Relaxed structures: AgGa2Se4

One point defect at a time was put into AgGa2Se4: Ga vacancy; Se vacancy; O interstitial. The perfect cell has 28 atoms. Its lattice was held, and the atoms relaxed.

A neutral Ga vacancy in AgGa2Se4 (P-42m), 28-atom cell, relaxed in r2SCAN:
{"group": "I222", "cell": {"a": 10.629, "b": 10.629, "c": 12.632}, "sites": [["Ag", "8k", 0.2382, 0.4726, 0.2557], ["Ga", "2a", 0, 0, 0], ["Ga", "2c", 0, 0, 0.5], ["Ga", "2d", 0, 0.5, 0], ["Ga", "8k", 0.2327, 0.2566, 0.4939], ["Se", "8k", 0.0816, 0.3458, 0.3741], ["Se", "8k", 0.0927, 0.1496, 0.6264], ["Se", "8k", 0.1328, 0.3748, 0.8851], ["Se", "8k", 0.1358, 0.1238, 0.1143]]}

A neutral Ga vacancy in AgGa2Se4 (P-42m), 28-atom cell, relaxed in PBEsol:
{"group": "I222", "cell": {"a": 10.532, "b": 10.532, "c": 12.393}, "sites": [["Ag", "8k", 0.2393, 0.4711, 0.2555], ["Ga", "2a", 0, 0, 0], ["Ga", "2c", 0, 0, 0.5], ["Ga", "2d", 0, 0.5, 0], ["Ga", "8k", 0.2317, 0.2579, 0.4946], ["Se", "8k", 0.0792, 0.3521, 0.3741], ["Se", "8k", 0.093, 0.1498, 0.6301], ["Se", "8k", 0.1323, 0.373, 0.8816], ["Se", "8k", 0.1332, 0.1257, 0.1185]]}

A neutral Se vacancy in AgGa2Se4 (P-42m), 28-atom cell, relaxed in r2SCAN:
27
Lattice="-5.3143 5.3143 6.316 5.3143 5.3143 6.316 5.3143 5.3143 -6.316" pbc="T T T"
Se 4.1 4.1 -4.54
Ga 2.662 5.384 -3.125
Se 6.802 9.237 -1.583
Se 3.805 6.746 -1.468
Ag 0.085 5.276 -0.005
Ag 5.19 5.19 0.156
Se 6.813 6.813 1.421
Se 3.658 3.658 1.595
Se -1.361 3.813 1.643
Se 1.434 6.775 1.621
Se 3.813 9.268 1.643
Ga 5.405 7.935 2.976
Ga 2.646 5.278 3.052
Ga 0.069 7.977 3.191
Ga -0.364 3.064 3.625
Ga 3.064 10.265 3.625
Se 3.945 6.737 4.487
Se -1.468 6.738 4.579
Se 6.738 9.161 4.579
Se 3.923 12.117 4.733
Se 1.432 9.119 4.848
Ag 5.124 5.124 6.058
Ag -0.039 5.399 6.311
Se 1.461 6.749 7.937
Ga 2.62 10.719 9.292
Ga -0.036 7.96 9.368
Se 1.423 9.259 10.803

A neutral Se vacancy in AgGa2Se4 (P-42m), 28-atom cell, relaxed in PBEsol:
27
Lattice="-5.266 5.266 6.1965 5.266 5.266 6.1965 5.266 5.266 -6.1965" pbc="T T T"
Se 4.041 4.041 -4.455
Ga 2.629 5.352 -3.04
Se 1.418 3.793 -1.651
Se 6.798 9.131 -1.528
Se 3.722 6.722 -1.357
Ag 0.022 5.231 -0.021
Ag 5.175 5.175 0.136
Se 6.789 6.789 1.329
Se 3.631 3.631 1.486
Se 1.418 6.731 1.531
Se 3.746 9.16 1.574
Ga 5.365 7.868 2.904
Ga 2.631 5.238 2.961
Ga 0.086 7.895 3.157
Ga -0.379 3.078 3.597
Ga 3.078 10.153 3.597
Se 3.897 6.695 4.426
Se -1.473 6.684 4.546
Se 3.864 12.064 4.669
Se 1.455 8.988 4.84
Ag 5.044 5.044 5.924
Ag -0.035 5.288 6.175
Se 1.465 6.684 7.728
Se 3.894 9.012 7.771
Ga 2.602 10.631 9.1
Ga -0.028 7.897 9.158
Se 1.429 9.163 10.623

A neutral O interstitial in AgGa2Se4 (P-42m), 28-atom cell, relaxed in r2SCAN:
29
Lattice="-5.3143 5.3143 6.316 5.3143 5.3143 6.316 5.3143 5.3143 -6.316" pbc="T T T"
Se 3.895 6.772 -1.792
Se 6.757 9.13 -1.66
Se 1.483 3.96 -1.583
Ag 0.139 5.484 0.006
Ag 5.214 5.465 0.038
Ag 0.12 10.559 0.038
Se 3.12 8.465 1.124
Se 3.845 3.914 1.63
Se -1.313 4.032 1.59
Se 6.581 6.935 1.701
Se 1.59 11.925 1.701
Se 1.49 6.835 1.854
O 3.884 9.229 2.616
Ga 0.055 2.661 3.045
Ga 7.934 10.636 3.093
Ga 2.827 5.24 3.315
Ga -0.104 8.172 3.315
Ga 5.269 8.016 3.412
Ga 2.671 10.614 3.412
Se -1.529 6.788 4.656
Se 3.929 12.143 4.733
Se 3.864 6.732 4.858
Se 1.387 9.209 4.858
Ag 0.14 5.485 6.066
Se 1.343 6.688 7.933
Se 3.883 14.504 7.946
Ga -0.023 7.965 9.409
Ga 2.63 10.714 9.361
Se 1.427 9.24 10.84

A neutral O interstitial in AgGa2Se4 (P-42m), 28-atom cell, relaxed in PBEsol:
29
Lattice="-5.266 5.266 6.1965 5.266 5.266 6.1965 5.266 5.266 -6.1965" pbc="T T T"
Se 3.85 6.728 -1.715
Se 6.697 9.051 -1.602
Se 1.521 3.887 -1.477
Ag 0.139 5.435 0.008
Ag 5.164 5.385 0.037
Ag 0.089 10.46 0.037
Se 3.209 8.505 0.996
Se 3.777 3.855 1.564
Se 6.519 6.892 1.624
Se 1.595 11.815 1.624
Se 1.525 6.821 1.707
O 3.901 9.197 2.572
Ga 0.059 2.634 2.973
Ga 7.859 10.526 3.049
Ga 2.781 5.239 3.224
Ga -0.057 8.077 3.224
Ga 5.234 7.947 3.371
Ga 2.651 10.53 3.371
Se -1.511 6.727 4.595
Se 3.857 12.083 4.719
Se 3.796 6.698 4.817
Se 1.401 9.093 4.817
Ag 0.001 5.297 6.03
Se 1.306 6.602 7.748
Se 3.933 9.23 7.696
Se 3.824 14.34 7.761
Ga -0.037 7.889 9.246
Ga 2.603 10.621 9.17
Se 1.432 9.147 10.679
